Relaxed structures: In4Al3P3As4

Biaxial strain was applied to In4Al3P3As4 in the (0001) plane. Positive strain is tensile. Indices refer to the conventional cell of the ordered crystal (R3m). The atoms and the rest of the lattice relaxed, so that the only stress is the imposed one.

In4Al3P3As4 (R3m), -1% biaxial strain in the (0001) plane, relaxed in PBEsol (VASP):
{"group": "R3m", "cell": {"a": 4.076, "c": 71.034}, "sites": [["Al", "3a", 0, 0, 0.1114], ["Al", "3a", 0, 0, 0.2484], ["Al", "3a", 0, 0, 0.8213], ["As", "3a", 0, 0, 0.4337], ["As", "3a", 0, 0, 0.5708], ["As", "3a", 0, 0, 0.7156], ["As", "3a", 0, 0, 0.9978], ["In", "3a", 0, 0, 0.3967], ["In", "3a", 0, 0, 0.5338], ["In", "3a", 0, 0, 0.6788], ["In", "3a", 0, 0, 0.9609], ["P", "3a", 0, 0, 0.1449], ["P", "3a", 0, 0, 0.2816], ["P", "3a", 0, 0, 0.8544]]}

In4Al3P3As4 (R3m), -0.5% biaxial strain in the (0001) plane, relaxed in PBEsol (VASP):
{"group": "R3m", "cell": {"a": 4.096, "c": 70.825}, "sites": [["Al", "3a", 0, 0, 0.1788], ["Al", "3a", 0, 0, 0.7516], ["Al", "3a", 0, 0, 0.8886], ["As", "3a", 0, 0, 0.0022], ["As", "3a", 0, 0, 0.2844], ["As", "3a", 0, 0, 0.4291], ["As", "3a", 0, 0, 0.5663], ["In", "3a", 0, 0, 0.0391], ["In", "3a", 0, 0, 0.3213], ["In", "3a", 0, 0, 0.4663], ["In", "3a", 0, 0, 0.6034], ["P", "3a", 0, 0, 0.1455], ["P", "3a", 0, 0, 0.7183], ["P", "3a", 0, 0, 0.8551]]}

In4Al3P3As4 (R3m), +0.5% biaxial strain in the (0001) plane, relaxed in PBEsol (VASP):
{"group": "R3m", "cell": {"a": 4.138, "c": 70.419}, "sites": [["Al", "3a", 0, 0, 0.1113], ["Al", "3a", 0, 0, 0.2483], ["Al", "3a", 0, 0, 0.8212], ["As", "3a", 0, 0, 0.4338], ["As", "3a", 0, 0, 0.571], ["As", "3a", 0, 0, 0.7157], ["As", "3a", 0, 0, 0.998], ["In", "3a", 0, 0, 0.3964], ["In", "3a", 0, 0, 0.5336], ["In", "3a", 0, 0, 0.6786], ["In", "3a", 0, 0, 0.9607], ["P", "3a", 0, 0, 0.145], ["P", "3a", 0, 0, 0.2818], ["P", "3a", 0, 0, 0.8546]]}

In4Al3P3As4 (R3m), +1% biaxial strain in the (0001) plane, relaxed in PBEsol (VASP):
{"group": "R3m", "cell": {"a": 4.158, "c": 70.218}, "sites": [["Al", "3a", 0, 0, 0.1789], ["Al", "3a", 0, 0, 0.7517], ["Al", "3a", 0, 0, 0.8888], ["As", "3a", 0, 0, 0.002], ["As", "3a", 0, 0, 0.2842], ["As", "3a", 0, 0, 0.4289], ["As", "3a", 0, 0, 0.5662], ["In", "3a", 0, 0, 0.0393], ["In", "3a", 0, 0, 0.3215], ["In", "3a", 0, 0, 0.4665], ["In", "3a", 0, 0, 0.6037], ["P", "3a", 0, 0, 0.1453], ["P", "3a", 0, 0, 0.7181], ["P", "3a", 0, 0, 0.855]]}

In4Al3P3As4 (R3m), +1% biaxial strain in the (0001) plane, other dimensions held, relaxed in PBEsol (VASP):
{"group": "R3m", "cell": {"a": 4.158, "c": 70.621}, "sites": [["Al", "3a", 0, 0, 0.1788], ["Al", "3a", 0, 0, 0.7517], ["Al", "3a", 0, 0, 0.8888], ["As", "3a", 0, 0, 0.002], ["As", "3a", 0, 0, 0.2842], ["As", "3a", 0, 0, 0.429], ["As", "3a", 0, 0, 0.5662], ["In", "3a", 0, 0, 0.0393], ["In", "3a", 0, 0, 0.3215], ["In", "3a", 0, 0, 0.4665], ["In", "3a", 0, 0, 0.6037], ["P", "3a", 0, 0, 0.1453], ["P", "3a", 0, 0, 0.7181], ["P", "3a", 0, 0, 0.855]]}
